Trigonal MgCdHg4Te6 from first principles

MgCdHg4Te6 was built from MgCdZn4Te6 (P3m1; itself made from ZnTe by substitution) by replacing Zn by Hg.

Method
Our DFT code relaxed the cell in r2SCAN, with our DFT code's soft PAW datasets, plane waves to 500 eV, Gaussian smearing of 0.1 eV. That geometry also served for the hybrid HSE06 (VASP). A copy was also relaxed with PBEsol (our DFT code).

Computing times, on virtual CPUs of a shared AMD EPYC server
Method | k-points | One run
r2SCAN (our DFT code) | 6×6×1 | 72 s on 1 CPU
PBEsol (our DFT code) | 6×6×1 | 36 s on 1 CPU
MS0 (VASP) | 6×6×1 | not given
MS2 (VASP) | 6×6×1 | not given
HSE06 (VASP) | 4×4×1 | not given
HSEsol (VASP) | 4×4×1 | not given
One run is the wall time to compute the 12-atom cell from scratch, at fixed geometry with those k-points, plus any analysis of its bands, orbitals and charges, which differs between methods.

Spin-orbit coupling is left out of the properties listed below, though the crystal holds Hg and Te.

Structure
The crystal is trigonal (P3m1). Its primitive cell in extended XYZ format, in Å:
12
Lattice="4.6406 0 0 -2.3203 4.0189 0 0 0 22.6382" pbc="T T T"
Mg 0 2.679 9.457
Hg 0 0 5.696
Hg 2.32 1.34 13.157
Hg 0 0 16.962
Hg 0 2.679 20.759
Cd 2.32 1.34 1.92
Te 0 0 2.848
Te 0 2.679 6.649
Te 2.32 1.34 10.295
Te 0 0 14.117
Te 0 2.679 17.916
Te 2.32 1.34 21.712

Mg has 4 Te at 2.81 Å; Cd has 4 Te at 2.84 to 2.85 Å; Hg has 4 Te at 2.84 to 2.86 Å.

Properties
Property | Method and value
Band gap (eV) | r2SCAN gives 0.05, HSE06 gives 0.41, PBEsol gives 0.00
Formation energy (eV/atom) | r2SCAN gives −0.397, PBEsol gives −0.293
Volume per atom (Å³) | r2SCAN gives 35.18, PBEsol gives 34.27
Bulk modulus (GPa) | PBEsol gives 41
Shear modulus (GPa) | PBEsol gives 13
Debye temperature from elasticity (K) | PBEsol gives 143

The r2SCAN gap is so narrow that the bands may be crossed or inverted.

Stability
At 0 K, r2SCAN finds no imaginary vibration at the zone centre.